Relaxed structures: VAl

In VAl, every Al atom was replaced by Ga or Mo. Each began in the structure of VAl, and the atoms and the lattice relaxed within its symmetry.

VAl (Cmmm), relaxed in r2SCAN (VASP):
{"group": "Cmmm", "cell": {"a": 3.566, "b": 3.898, "c": 4.036}, "sites": [["Al", "2c", 0, 0.5, 0.5], ["V", "2a", 0, 0, 0]]}

VAl (Cmmm), relaxed in PBEsol (VASP):
{"group": "Cmmm", "cell": {"a": 3.509, "b": 3.918, "c": 4.03}, "sites": [["Al", "2c", 0, 0.5, 0.5], ["V", "2a", 0, 0, 0]]}

VAl (Cmmm), relaxed in LDA (GPAW):
{"group": "Cmmm", "cell": {"a": 3.468, "b": 3.893, "c": 4.0}, "sites": [["Al", "2c", 0, 0.5, 0.5], ["V", "2a", 0, 0, 0]]}

VAl (Cmmm), relaxed in r2SCAN-L (VASP):
{"group": "Cmmm", "cell": {"a": 3.582, "b": 3.888, "c": 4.021}, "sites": [["Al", "2c", 0, 0.5, 0.5], ["V", "2a", 0, 0, 0]]}

VAl (Cmmm), relaxed in LAK (VASP):
{"group": "Cmmm", "cell": {"a": 3.712, "b": 3.833, "c": 4.055}, "sites": [["Al", "2c", 0, 0.5, 0.5], ["V", "2a", 0, 0, 0]]}

VAl (Cmmm), relaxed in vdW-DF-cx (SIESTA):
{"group": "Cmmm", "cell": {"a": 3.532, "b": 3.933, "c": 4.047}, "sites": [["Al", "2c", 0, 0.5, 0.5], ["V", "2a", 0, 0, 0]]}

VGa (started in Cmmm), relaxed in PBEsol (VASP) (doubtful: it relaxed to a cell whose proportions differ from the given one's by over 8%):
{"group": "P4/mmm", "cell": {"a": 2.619, "c": 3.937}, "sites": [["Ga", "1d", 0.5, 0.5, 0.5], ["V", "1a", 0, 0, 0]]}

VGa (Cmmm), relaxed in r2SCAN-L (VASP):
{"group": "Cmmm", "cell": {"a": 3.728, "b": 3.73, "c": 3.969}, "sites": [["Ga", "2c", 0, 0.5, 0.5], ["V", "2a", 0, 0, 0]]}

VGa (started in Cmmm), relaxed in LAK (VASP):
{"group": "P4/mmm", "cell": {"a": 2.665, "c": 4.019}, "sites": [["Ga", "1d", 0.5, 0.5, 0.5], ["V", "1a", 0, 0, 0]]}

VGa (started in Cmmm), relaxed in vdW-DF-cx (SIESTA):
{"group": "P4/mmm", "cell": {"a": 2.638, "c": 3.958}, "sites": [["Ga", "1d", 0.5, 0.5, 0.5], ["V", "1a", 0, 0, 0]]}

VMo (Cmmm), relaxed in r2SCAN (VASP):
{"group": "Cmmm", "cell": {"a": 3.075, "b": 4.451, "c": 4.224}, "sites": [["Mo", "2c", 0, 0.5, 0.5], ["V", "2a", 0, 0, 0]]}

VMo (Cmmm), relaxed in PBEsol (VASP):
{"group": "Cmmm", "cell": {"a": 3.051, "b": 4.399, "c": 4.21}, "sites": [["Mo", "2c", 0, 0.5, 0.5], ["V", "2a", 0, 0, 0]]}

VMo (Cmmm), relaxed in LDA (GPAW):
{"group": "Cmmm", "cell": {"a": 3.025, "b": 4.357, "c": 4.18}, "sites": [["Mo", "2c", 0, 0.5, 0.5], ["V", "2a", 0, 0, 0]]}

VMo (Cmmm), relaxed in r2SCAN-L (VASP):
{"group": "Cmmm", "cell": {"a": 3.083, "b": 4.45, "c": 4.245}, "sites": [["Mo", "2c", 0, 0.5, 0.5], ["V", "2a", 0, 0, 0]]}

VMo (Cmmm), relaxed in LAK (VASP):
{"group": "Cmmm", "cell": {"a": 3.117, "b": 4.521, "c": 4.278}, "sites": [["Mo", "2c", 0, 0.5, 0.5], ["V", "2a", 0, 0, 0]]}

VMo (Cmmm), relaxed in vdW-DF-cx (SIESTA):
{"group": "Cmmm", "cell": {"a": 3.066, "b": 4.401, "c": 4.234}, "sites": [["Mo", "2c", 0, 0.5, 0.5], ["V", "2a", 0, 0, 0]]}

VMo (Cmmm), held on the lattice of VAl, relaxed in r2SCAN (VASP):
{"group": "Cmmm", "cell": {"a": 3.565, "b": 3.899, "c": 4.036}, "sites": [["Mo", "2c", 0, 0.5, 0.5], ["V", "2a", 0, 0, 0]]}

VMo (Cmmm), held on the lattice of VAl, relaxed in PBEsol (VASP):
{"group": "Cmmm", "cell": {"a": 3.508, "b": 3.919, "c": 4.031}, "sites": [["Mo", "2c", 0, 0.5, 0.5], ["V", "2a", 0, 0, 0]]}

VMo (Cmmm), held on the lattice of VAl, relaxed in LDA (GPAW):
{"group": "Cmmm", "cell": {"a": 3.469, "b": 3.893, "c": 4.0}, "sites": [["Mo", "2c", 0, 0.5, 0.5], ["V", "2a", 0, 0, 0]]}

VMo (Cmmm), held on the lattice of VAl, relaxed in r2SCAN-L (VASP):
{"group": "Cmmm", "cell": {"a": 3.581, "b": 3.888, "c": 4.021}, "sites": [["Mo", "2c", 0, 0.5, 0.5], ["V", "2a", 0, 0, 0]]}

VMo (Cmmm), held on the lattice of VAl, relaxed in LAK (VASP):
{"group": "Cmmm", "cell": {"a": 3.711, "b": 3.834, "c": 4.055}, "sites": [["Mo", "2c", 0, 0.5, 0.5], ["V", "2a", 0, 0, 0]]}

VMo (Cmmm), held on the lattice of VAl, relaxed in vdW-DF-cx (SIESTA):
{"group": "Cmmm", "cell": {"a": 3.532, "b": 3.932, "c": 4.046}, "sites": [["Mo", "2c", 0, 0.5, 0.5], ["V", "2a", 0, 0, 0]]}
